Crystal record: MgCu2GeTe4 (Amm2)

This crystal was modelled from MgCu2GeTe4 (I-42m) by rearranging the Mg and Ge atoms into a pattern of space group Amm2.

r2SCAN: meta-GGA DFT (VASP), gave the structure
HSE06: hybrid DFT (VASP), at the r2SCAN geometry
PBEsol: plane-wave DFT (GPAW), relaxed for itself
SevenNet-l3i5: machine-learned potential, relaxed for itself

Computing times, on virtual CPUs of a shared Intel Xeon server
Method | k-points | One run
r2SCAN (VASP) | 9×6×6 | not given
r2SCAN (GPAW) | 9×6×6 | 4.5 min on 8 CPUs
PBEsol (GPAW) | 9×6×6 | 3.9 min on 2 CPUs
HSE06 (VASP) | 8×6×6 | not given
SevenNet-l3i5 | n/a | under 1 s on 1 CPU
One run is the wall time to compute the 8-atom cell from scratch, at fixed geometry with those k-points, plus any analysis of its bands, orbitals and charges, which differs between methods. HSE06 (VASP) takes its exact exchange from every second k-point along each axis.

HSE06 tends to make a metal's bands too wide and its moments too large, so a GGA is often nearer to measurement. The density of states is a broadened average over interpolated bands, and can be 20% or more from the value at the Fermi level itself.

data_MgCu2GeTe4
_symmetry_space_group_name_H-M 'Amm2'
_symmetry_Int_Tables_number 38
_cell_length_a 4.401
_cell_length_b 8.651
_cell_length_c 12.047
_cell_angle_alpha 90
_cell_angle_beta 90
_cell_angle_gamma 90
loop_
_atom_site_label
_atom_site_fract_x
_atom_site_fract_y
_atom_site_fract_z
Mg1 0 0 0.0061
Ge1 0 0 0.4958
Cu1 0.5 0.245 0.2499
Te1 0 0.2459 0.3631
Te2 0.5 0 0.1333
Te3 0.5 0 0.6388

Property | Method and value
Formation energy (eV/atom) | r2SCAN gives −0.288, PBEsol gives −0.188, SevenNet-l3i5 gives −0.254
Volume per atom (Å³) | r2SCAN gives 28.66, PBEsol gives 28.02, SevenNet-l3i5 gives 29.67
Bulk modulus (GPa) | SevenNet-l3i5 gives 42
Density of states at E_F (states/eV per atom) | r2SCAN gives 0.32, HSE06 gives 0.17, PBEsol gives 0.36

It has no band gap in r2SCAN, and the states at the Fermi level are mainly Te p and Cu d. It has none in HSE06 either.

At 0 K, SevenNet-l3i5 finds no imaginary vibration in a supercell of 16 atoms.